Hexagonal AuAg4In3 from first principles

The starting structure is that of Ag (P6_3/mmc), with 3/8 of the Ag replaced by In and 1/8 of the Ag replaced by Au in one ordered arrangement.

We optimised the atoms and lattice with plane-wave PBEsol, keeping the symmetry. For comparison we relaxed it with the machine-learned potential PET-OMat-S and r2SCAN.

Computing times, on virtual CPUs of a shared Intel Xeon (Granite Rapids) server
Method | k-points | One run
PBEsol | 13×13×2 | 1.9 min on 1 CPU
r2SCAN | 13×13×2 | 1.7 min on 1 CPU
PET-OMat-S | n/a | under 1 s on 1 CPU
One run is the wall time to compute the 8-atom cell from scratch, at fixed geometry with those k-points, plus any analysis of its bands, orbitals and charges, which differs between methods.

The density of states is a broadened average over interpolated bands, and can be 20% or more from the value at the Fermi level itself.

data_AuAg4In3
_symmetry_space_group_name_H-M 'P-6m2'
_symmetry_Int_Tables_number 187
_cell_length_a 3.044
_cell_length_b 3.044
_cell_length_c 19.542
_cell_angle_alpha 90
_cell_angle_beta 90
_cell_angle_gamma 120
loop_
_atom_site_label
_atom_site_fract_x
_atom_site_fract_y
_atom_site_fract_z
Ag1 0 0 0.3865
Ag2 0.3333 0.6667 0.2731
In1 0 0 0.1501
In2 0.6667 0.3333 0
Au1 0.6667 0.3333 0.5

Method | Formation energy (eV/atom) | Volume per atom (Å³) | Density of states at E_F (states/eV per atom)
PBEsol | 0.047 | 19.61 | 0.35
PET-OMat-S | 0.027 | 21.13 | n/a
r2SCAN | 0.038 | 20.35 | 0.33

It has no band gap in PBEsol. With 18×18×3 k-points in place of 13×13×2, PBEsol gives a density of states at E_F of 0.31 states/eV per atom.

At 0 K, PBEsol finds a vibration that is very soft or unstable. In PBEsol it is unstable against its elements.